Relaxed structures: WMoO6

In WMoO6, every Mo atom was replaced by S, Cr or Te. Each began in the structure of WMoO6, and the atoms and the lattice relaxed within its symmetry.

WMoO6 (P4/mmm), unstable to distortion according to a learned potential, relaxed in PBEsol:
{"group": "P4/mmm", "cell": {"a": 3.794, "c": 7.588}, "sites": [["Mo", "1b", 0, 0, 0.5], ["O", "2e", 0, 0.5, 0.5], ["O", "2f", 0, 0.5, 0], ["O", "2g", 0, 0, 0.2503], ["W", "1a", 0, 0, 0]]}

WSO6 (P4/mmm), unstable to distortion according to a learned potential, relaxed in PBEsol:
{"group": "P4/mmm", "cell": {"a": 3.7, "c": 7.018}, "sites": [["O", "2e", 0, 0.5, 0.5], ["O", "2f", 0, 0.5, 0], ["O", "2g", 0, 0, 0.2704], ["S", "1b", 0, 0, 0.5], ["W", "1a", 0, 0, 0]]}

WCrO6 (P4/mmm), unstable to distortion according to a learned potential, relaxed in PBEsol:
{"group": "P4/mmm", "cell": {"a": 3.719, "c": 7.36}, "sites": [["Cr", "1b", 0, 0, 0.5], ["O", "2e", 0, 0.5, 0.5], ["O", "2f", 0, 0.5, 0], ["O", "2g", 0, 0, 0.2575], ["W", "1a", 0, 0, 0]]}

WCrO6 (P4/mmm), held on the lattice of WMoO6, spin-polarized, relaxed in PBEsol:
{"group": "P4/mmm", "cell": {"a": 3.794, "c": 7.588}, "sites": [["Cr", "1b", 0, 0, 0.5], ["O", "2e", 0, 0.5, 0.5], ["O", "2f", 0, 0.5, 0], ["O", "2g", 0, 0, 0.2558], ["W", "1a", 0, 0, 0]]}
